Relaxed structures: CuAsS

One point defect at a time was put into CuAsS: As vacancy; As interstitial. The perfect cell has 24 atoms. Its lattice was held, and the atoms relaxed.

A neutral As vacancy in CuAsS (Pnma), 24-atom cell, relaxed in PBEsol (VASP):
23
Lattice="0 3.7585 5.3675 0 -3.7585 5.3675 11.2628 0 0" pbc="T T T"
S 7.552 0.96 1.772
As 10.996 1.093 1.935
Cu 3.575 0.936 2.301
Cu 7.584 -0.94 3.014
As 0.063 -0.94 3.361
S 3.659 -0.94 3.584
S 9.696 2.819 4.365
As 5.747 -0.94 4.531
S 9.327 -0.94 4.461
As 5.839 2.819 4.536
Cu 1.87 -0.94 4.966
Cu 2.358 2.819 5.332
Cu 9.281 -2.914 5.623
Cu 9.281 1.035 5.623
As 5.465 -2.816 6.195
As 5.465 0.937 6.195
S 1.776 -2.785 6.284
S 1.776 0.906 6.284
S 7.552 0.919 7.139
As 10.996 0.786 7.303
Cu 3.575 0.943 7.669
Cu 7.823 -0.94 8.511
S 3.73 -0.94 8.968

A neutral As vacancy in CuAsS (Pnma), 24-atom cell, relaxed in LDA (CP2K):
23
Lattice="0 3.7263 5.3251 0 -3.7263 5.3251 11.2027 0 0" pbc="T T T"
S 7.526 0.945 1.76
As 10.969 1.145 1.96
Cu 3.558 0.93 2.271
Cu 7.552 -0.932 2.999
As 0.07 -0.932 3.325
S 3.637 -0.932 3.537
S 9.287 -0.932 4.431
S 9.553 2.795 4.365
As 5.719 -0.932 4.492
As 5.79 2.795 4.486
Cu 1.866 -0.932 4.911
Cu 2.304 2.795 5.257
Cu 9.258 -2.864 5.617
Cu 9.258 1.001 5.617
As 5.442 -2.795 6.142
As 5.442 0.932 6.142
S 1.779 -2.756 6.218
S 1.779 0.893 6.218
S 7.526 0.918 7.085
As 10.969 0.718 7.285
Cu 3.558 0.933 7.596
Cu 7.737 -0.932 8.412
S 3.685 -0.932 8.878

A neutral As interstitial in CuAsS (Pnma), 24-atom cell, relaxed in PBEsol (VASP):
25
Lattice="0 3.7585 5.3675 0 -3.7585 5.3675 11.2628 0 0" pbc="T T T"
S 7.681 1.063 1.885
As 11.171 0.722 2.035
Cu 3.86 1.023 2.476
As 0.516 -1.55 2.892
Cu 7.687 -0.82 3.112
S 3.848 -0.786 3.762
S 9.457 -0.972 4.415
As 5.927 -0.781 4.681
As 6.021 2.942 4.694
S 9.514 2.859 4.653
Cu 1.942 -1.402 4.765
Cu 8.841 0.893 5.435
S 0.69 0.332 5.483
Cu 9.435 -2.7 5.817
As 5.631 -2.684 6.286
As 5.464 1.076 6.298
As 2.163 1.716 6.475
S 2.017 -2.59 6.595
As 10.506 0.265 7.253
S 7.509 1.057 7.252
Cu 3.81 1.069 7.977
Cu 7.834 -0.816 8.507
As 0.316 -1.154 9.011
S 4.007 -0.83 9.005
Cu 2.219 -0.298 10.259

A neutral As interstitial in CuAsS (Pnma), 24-atom cell, relaxed in LDA (CP2K):
25
Lattice="0 3.7263 5.3251 0 -3.7263 5.3251 11.2027 0 0" pbc="T T T"
S 7.653 1.061 1.871
As 11.117 0.706 2.022
Cu 3.843 1.024 2.458
As 0.502 -1.562 2.86
Cu 7.638 -0.805 3.088
S 3.819 -0.771 3.737
S 9.404 -0.958 4.375
As 5.891 -0.77 4.645
S 9.462 2.843 4.622
Cu 1.927 -1.394 4.72
As 5.991 2.92 4.657
S 0.683 0.322 5.417
Cu 8.789 0.896 5.4
Cu 9.392 -2.672 5.777
As 5.607 -2.657 6.24
As 5.438 1.071 6.251
As 2.146 1.684 6.421
S 2.015 -2.568 6.545
As 10.441 0.23 7.181
S 7.474 1.053 7.202
Cu 3.797 1.07 7.915
Cu 7.797 -0.805 8.443
As 0.32 -1.149 8.943
S 3.982 -0.817 8.938
Cu 2.204 -0.298 10.181
